Crystal record: Pb2ZnSSe2 (Cm)

This crystal was derived from Cd2ZnSSe2 (Cm; itself made from CdSe by substitution) by replacing Cd by Pb.

Method
We optimised the atoms and lattice with plane-wave PBE in VASP, keeping the symmetry. We then ran the hybrid HSE06@PBE (GPAW) on the result. For comparison we relaxed it with the machine-learned potential MACE-MPA-0.

Computing times, on virtual CPUs of a shared server
Method | k-points | One run
PBE (VASP) | 6×6×5 | not given
GLLB-SC (GPAW) | 6×6×5 | 3 min on 2 CPUs
HSE06@PBE (GPAW) | 4×4×3 | 8.2 min on 2 CPUs
MACE-MPA-0 | n/a | under 1 s on 1 CPU
One run is the wall time to compute the 6-atom cell from scratch, at fixed geometry with those k-points, plus any analysis of its bands, orbitals and charges, which differs between methods.

The cell's proportions changed by 69% as it relaxed. Spin-orbit coupling is left out of the properties listed below, though the crystal holds Pb. The formation energy's elemental references include the S8 molecule.

Structure
The crystal is monoclinic (Cm). Its primitive cell in POSCAR format:
Pb2ZnSSe2
1.0
8.6638 -2.1094 1.5508
8.6638 2.1094 1.5508
-1.9837 0 4.355
S Zn Se Pb
1 1 2 2
Direct
0.8032 0.8032 0.6156
0.6708 0.6708 0.6454
0.5286 0.5286 0.3615
0.1668 0.1668 0.9279
0.0056 0.0056 0.9339
0.325 0.325 0.2657

Properties
Property | Method and value
Band gap (eV) | PBE gives 1.09, HSE06@PBE gives 1.65
Formation energy (eV/atom) | PBE gives −0.517, MACE-MPA-0 gives −0.522
Volume per atom (Å³) | PBE gives 28.69, MACE-MPA-0 gives 29.06
Bulk modulus (GPa) | MACE-MPA-0 gives 12
Harmonic-mean electron mass (m_e) | PBE gives 0.319

In PBE the gap is indirect; the valence edge is mainly Se p. Local-orbital LDA in the program CP2K disagrees on the volume per atom, giving 24.88 Å³. GLLB-SC in the program GPAW disagrees on the band gap, giving 2.14 eV.

Stability
At 0 K, MACE-MPA-0 finds no imaginary vibration in a supercell of 12 atoms.